Crystal record: Hf4NbTa5Si6 (P3)

This crystal was built from Hf4ZrTa5Si6 (P3; itself made from Ta5Si3 by substitution) by replacing Zr by Nb.

GPAW relaxed the cell in PBEsol, with GPAW's PBE PAW data sets, plane waves to 550 eV, Gaussian smearing of 0.1 eV. A copy was also relaxed with the machine-learned potential PET-OMAD-S.

Computing times, on virtual CPUs of a shared server
Method | k-points | One run
PBEsol (GPAW) | 5×5×6 | 2.8 min on 6 CPUs
PET-OMAD-S | n/a | under 1 s on 1 CPU
One run is the wall time to compute the 16-atom cell from scratch, at fixed geometry with those k-points, plus any analysis of its bands, orbitals and charges, which differs between methods.

The density of states is a broadened average over interpolated bands, and can be 20% or more from the value at the Fermi level itself. The k-mesh alone can make changes of about 3% in the density of states, so its trend here is hardly resolved. A review of the runs doubts the density of states, as the average over energy may be far from the value at the Fermi level itself, and can even change the other way.

Trigonal, P3 (No. 143), with a = 7.641 Å, c = 5.281 Å
Si 3d (0.2790, 0.3359, 0.255), 3d (0.0652, 0.3357, 0.743)
Nb 1b (1/3, 2/3, 0.999)
Hf 3d (0.4238, 0.3327, 0.750), 1a (0, 0, 0.000)
Ta 3d (0.4052, 0.0722, 0.252), 1a (0, 0, 0.499), 1b (1/3, 2/3, 0.500)

Formation energy (eV/atom): PBEsol gives −0.659, PET-OMAD-S gives −0.687
Volume per atom (Å³): PBEsol gives 16.69, PET-OMAD-S gives 16.63
Bulk modulus (GPa): PET-OMAD-S gives 170
Density of states within 0.4 eV of E_F (states/eV per atom): PBEsol gives 0.67

It has no band gap in PBEsol, and the states at the Fermi level are mainly Ta d and Hf d.

At 0 K, PET-OMAD-S finds no imaginary vibration in a supercell of 32 atoms.